Relaxed structures: CdSn5Se6

In CdSn5Se6, every Cd atom was replaced by Mg or Zn. Each began in the structure of CdSn5Se6, and the atoms and the lattice relaxed within its symmetry.

CdSn5Se6 (Cmm2), unstable to distortion according to a learned potential, relaxed in LDA:
{"group": "Cmm2", "cell": {"a": 7.36, "b": 21.454, "c": 3.873}, "sites": [["Cd", "2b", 0, 0.5, 0.795], ["Se", "4c", 0.25, 0.25, 0.2923], ["Se", "8f", 0.2406, 0.0854, 0.8137], ["Sn", "2a", 0, 0, 0.1853], ["Sn", "4e", 0, 0.1935, 0.7955], ["Sn", "4e", 0, 0.3586, 0.2946]]}
